Magnetic moments of TlMnTiF7 (Cmcm)

The starting structure is that of TlCdZrF7 (Cmcm), with Cd replaced by Mn, and Zr replaced by Ti.

VASP relaxed the atoms and the lattice in PBE+U, with PBE PAW potentials (F, Ti_pv, Mn_pv, Tl_d), a 520 eV cutoff, Gaussian smearing of 0.05 eV, U = 3.9 eV on Mn d and 4×4×3 k-points along the computed cell's own vectors. r2SCAN was run once at that geometry, with no U, from the same starting spins. The spins are collinear and spin–orbit coupling is left out, so no moment has an orbital part. An atom's moment is the part within a sphere round it, so the atoms' moments needn't add up to the cell's. In a test, such moments on V to Ni lay typically 0.2 to 0.4 μB from measured ordered moments. In a test, a search of spin orders like the one below ended with antiparallel spins for three in four known antiferromagnets, and with parallel ones for seven in eight ferromagnets.

Computing times, on virtual CPUs of a shared Intel Xeon server
Method | k-points | Work | Runs | Total CPU time
PBE+U (VASP) | 4×4×3 | 1 cell of 20 atoms, relaxed | 3 | 73 min
r2SCAN (VASP) | 4×4×3 | 1 cell of 20 atoms, fixed geometry | 1 | 60 min
A total includes any relaxation, mostly from another method's geometry, and further runs for band edges, spin states, other properties or references, whose cells and meshes can differ.

The PBE+U formation energy is against the pure elements, each relaxed by the same method but with no U on Mn. It includes the fitted corrections of Wang et al. (2021) that the Materials Project uses: −0.462 eV for each F and −1.668 eV for each Mn. In a test on known compounds, such values lay typically 0.05 eV per atom from measured enthalpies, and over 0.18 in one case of ten. It doesn't show whether the crystal is stable against other compounds.

The crystal is orthorhombic, Cmcm (No. 63), with a = 6.557 Å, b = 10.947 Å, c = 8.169 Å. These and the sites are of the conventional cell, and the computed one has 20 atoms.

Element | Site | Position | Spin moment in PBE+U (μB) | Spin moment in r2SCAN (μB)
F | 8f | 0, 0.1956, 0.0179 | 0.01 | 0.02
F | 8g | 0.2935, 0.1422, 1/4 | 0.01 | 0.01
F | 8g | 0.1781, 0.3422, 1/4 | 0.01 | 0.02
F | 4c | 0, 0.0124, 1/4 | 0.01 | 0.01
Ti | 4c | 0, 0.1894, 1/4 | 0.05 | 0.07
Mn | 4c | 0, 0.1900, 3/4 | 4.68 | 4.62
Tl | 4b | 0, 1/2, 0 | 0.00 | 0.00

Net spin moment of the 20-atom cell: PBE+U gives 10.00 μB, r2SCAN gives 10.01 μB
Formation energy: PBE+U gives −3.182 eV/atom
Volume: PBE+U gives 14.66 Å³ per atom

In PBE+U the state given has parallel spins, and a gap at the computed k-points. Its spins started with sizes of 0.6 μB on Ti and 5 μB on Mn. The crystal was first relaxed from a start with parallel spins, and one other pattern of signs was then tried at that geometry. The first state is the one given. The other had antiparallel spins that cancel, and lay within 1 meV per atom of Mn of it, above or below. So small a difference leaves the true order open. The relaxation kept the symmetry of the atoms and their starting spins. Any distortions of under 0.02 Å were then averaged out.